Magnetic moments of Cs2FeO2 (Ibam)

The starting structure is that of K2ZnO2 (Ibam), with Zn replaced by Fe, and K replaced by Cs.

Method
VASP relaxed the atoms and the lattice in PBE+U, with PBE PAW potentials (O, Fe_pv, Cs_sv), a 520 eV cutoff, Gaussian smearing of 0.05 eV, U = 5.3 eV on Fe d and 5×5×5 k-points along the computed cell's own vectors. r2SCAN was run once at that geometry, with no U, from the same starting spins. The spins are collinear and spin–orbit coupling is left out, so no moment has an orbital part. An atom's moment is the part within a sphere round it, so the atoms' moments needn't add up to the cell's. In a test, such moments on V to Ni lay typically 0.2 to 0.4 μB from measured ordered moments. In a test, a search of spin orders like the one below ended with antiparallel spins for three in four known antiferromagnets, and with parallel ones for seven in eight ferromagnets.

Computing times, on virtual CPUs of a shared Intel Xeon server
Method | k-points | Work | Runs | Total CPU time
PBE+U (VASP) | 5×5×5 | 1 cell of 10 atoms, relaxed | 14 | 4.1 h
r2SCAN (VASP) | 5×5×5 | 1 cell of 10 atoms, fixed geometry | 1 | 35 min
A total includes any relaxation, mostly from another method's geometry, and further runs for band edges, spin states, other properties or references, whose cells and meshes can differ.

A machine-learned potential finds that the relaxed structure, once disturbed, distorts and gains about 17 meV per atom or more. The atoms moved far, or the cell changed much in shape, as it relaxed. So its bonds may not be those of the starting structure. The PBE+U formation energy is against the pure elements, each relaxed by the same method but with no U on Fe. It includes the fitted corrections of Wang et al. (2021) that the Materials Project uses: −0.687 eV for each O and −2.256 eV for each Fe. In a test on known compounds, such values lay typically 0.05 eV per atom from measured enthalpies, and over 0.18 in one case of ten. It doesn't show whether the crystal is stable against other compounds.

Structure
The crystal is orthorhombic (Ibam). Its 10-atom cell in JSON:
{"lattice_angstrom": [[-4.0076, 5.3882, 2.8444], [4.0076, -5.3882, 2.8444], [4.0076, 5.3882, -2.8444]], "species": ["O", "O", "O", "O", "Fe", "Fe", "Cs", "Cs", "Cs", "Cs"], "fractional": [[0.4243, 0.343, 0.7673], [0.5757, 0.657, 0.2327], [0.0757, 0.843, 0.9188], [0.9243, 0.157, 0.0812], [0.75, 0.75, 0.0], [0.25, 0.25, 0.0], [0.3474, 0.841, 0.1884], [0.6526, 0.159, 0.8116], [0.8474, 0.659, 0.5063], [0.1526, 0.341, 0.4937]]}

Spin moments in μB, in the same order of atoms:
PBE+U: 0.00 0.00 0.00 0.00 3.66 −3.66 0.00 0.00 0.00 0.00
r2SCAN: 0.00 0.00 0.00 0.00 3.51 −3.51 0.00 0.00 0.00 0.00

Results
Net spin moment of the 10-atom cell: PBE+U gives 0.00 μB, r2SCAN gives 0.00 μB
Formation energy: PBE+U gives −1.354 eV/atom
Volume: PBE+U gives 24.57 Å³ per atom

In PBE+U the state given has antiparallel spins that cancel, and a gap at the computed k-points. Its spins started with sizes of 5 μB on Fe. The crystal was first relaxed from a start with parallel spins, and two other patterns of signs were then tried at that geometry. The lower lay 30 meV per atom of Fe below the first state, so it was relaxed in its turn and is the one given. The first had parallel spins, with a net moment of 8.00 μB for this cell. An order that wasn't tried may lie lower. The relaxation kept the symmetry of the atoms and their starting spins. Any distortions of under 0.02 Å were then averaged out.